Monoclinic YLu2F3Br6 from first principles

YLu2F3Br6 was modelled from YFBr2 (Immm) by replacing 66.7% of the Y by Lu in an ordered pattern.

r2SCAN+D3(BJ): meta-GGA DFT (our DFT code), gave the structure
HSE06+D3(BJ): hybrid DFT (our DFT code), relaxed for itself
rVV10: plane-wave DFT (our DFT code), relaxed for itself

Computing times, on virtual CPUs of a shared AMD EPYC server
Method | k-points | One run
r2SCAN+D3(BJ) (our DFT code) | 5×5×3 | 84 s on 1 CPU
rVV10 (our DFT code) | 5×5×3 | 43 s on 1 CPU
HSE06+D3(BJ) (our DFT code) | 3×3×2 | 1.8 min on 1 CPU
M06-SX (VASP) | 3×3×2 | not given
One run is the wall time to compute the 12-atom cell from scratch, at fixed geometry with those k-points, plus any analysis of its bands, orbitals and charges, which differs between methods. Semilocal runs correct the energies, forces and stresses of HSE06+D3(BJ) (our DFT code) for a coarse k-mesh, and a single run's time leaves them out.

The formation energy's elemental references include the Br2 molecule. HSE06+D3(BJ) (our DFT code): In tests on layered crystals, this functional made a layer's own lattice about 1% too small, and put the layers about 3% too close. The HSE06+D3(BJ) k-mesh is coarse, which can put its gap about 0.05 eV off.

The crystal is monoclinic (C2/m). Its primitive cell in fractional coordinates:
a, b, c = 5.857, 7.104, 9.101 Å; α, β, γ = 96.31°, 74.55°, 114.35°
F 0.6697 0 0.1639
F 0.997 0 0.5027
F 0.3333 0 0.8333
Br 0.3095 0.2949 0.1629
Br 0.6521 0.2949 0.5038
Br 0.9795 0.2924 0.8333
Br 0.0146 0.7051 0.1629
Br 0.3572 0.7051 0.5038
Br 0.6872 0.7076 0.8333
Lu 0.0005 0 0.9977
Lu 0.6662 0 0.6689
Y 0.3333 0 0.3333

Y has 4 Br at 2.81 and 2 F at 2.15 Å; Lu has 4 Br at 2.75 and 2 F at 2.12 Å.

At 0 K, r2SCAN+D3(BJ) finds no imaginary vibration at the zone centre.

Property | r2SCAN+D3(BJ) | HSE06+D3(BJ) | rVV10
Band gap (eV) | 4.13 | 4.84 | 3.39
Formation energy (eV/atom) | −3.004 | −2.944 | −2.816
Volume per atom (Å³) | 27.71 | 26.97 | 27.69
Bulk modulus (GPa) | n/a | 27 | 27
Harmonic-mean electron mass (m_e) | 0.709 | 0.638 | 0.663
Harmonic-mean hole mass (m_e) | 1.75 | n/a | n/a

In r2SCAN+D3(BJ) the gap is indirect; the valence edge is mainly Br p; the conduction edge is mainly Lu d and Y d.